Triclinic Pt4I3Br5 from first principles

Pt4I3Br5 was modelled from PtI2 (P21/c) by replacing 62.5% of the I by Br in an ordered pattern.

How was it computed?
r2SCAN: meta-GGA DFT (our DFT code), gave the structure
HSE06: hybrid DFT (VASP), at the r2SCAN geometry

Computing times, on virtual CPUs of a shared AMD EPYC server
Method | k-points | One run
r2SCAN (our DFT code) | 4×3×4 | 3 min on 1 CPU
MGGAC (VASP) | 4×3×4 | not given
r2SCAN+SOC (our DFT code) | 4×3×4 | 5.4 min on 4 CPUs
LC-ωPBE (VASP) | 2×2×2 | not given
HSE06 (VASP) | 2×2×2 | not given
One run is the wall time to compute the 12-atom cell from scratch, at fixed geometry with those k-points, plus any analysis of its bands, orbitals and charges, which differs between methods.

Spin-orbit coupling is left out of the properties listed below, though the crystal holds I and Pt. The formation energy's elemental references include the Br2 molecule and the I2 molecule.

Where are the atoms?
data_Pt4I3Br5
_symmetry_space_group_name_H-M 'P1'
_symmetry_Int_Tables_number 1
_cell_length_a 6.45
_cell_length_b 6.786
_cell_length_c 8.796
_cell_angle_alpha 90.61
_cell_angle_beta 90.22
_cell_angle_gamma 102.22
loop_
_atom_site_label
_atom_site_fract_x
_atom_site_fract_y
_atom_site_fract_z
I1 0.0244 0.2468 0.9314
Br1 0.9898 0.7109 0.0645
I2 0.985 0.252 0.4284
Br2 0.0058 0.7849 0.5535
Br3 0.4386 0.7469 0.3157
Br4 0.5591 0.2599 0.6886
I3 0.5454 0.7565 0.8197
Br5 0.4476 0.2447 0.1968
Pt1 0.2256 0.0046 0.3676
Pt2 0.7705 0.0094 0.6281
Pt3 0.776 0.4911 0.8714
Pt4 0.2321 0.4924 0.1342

What does the calculation predict?
Method | Band gap (eV) | Formation energy (eV/atom) | Volume per atom (Å³) | Mean static permittivity
r2SCAN | 1.47 | −0.400 | 31.35 | 7.1
HSE06 | 2.33 | n/a | n/a | n/a

In r2SCAN the valence edge is mainly Pt d and I p; the conduction edge is mainly Pt d, Br p and I p. LC-ωPBE typically makes a semiconductor's gap 4.5 eV too wide. The hybrid LC-ωPBE in the program VASP disagrees on the band gap, giving 7.29 eV. The machine-learned potential PET-OMat-S disagrees on the volume per atom, giving 36.07 Å³.

What is known of its stability?
At 0 K, r2SCAN finds no imaginary vibration at the zone centre. Its r2SCAN energy of mixing from PtI2 and PtBr2 in the P21/c structure is +8 meV/atom.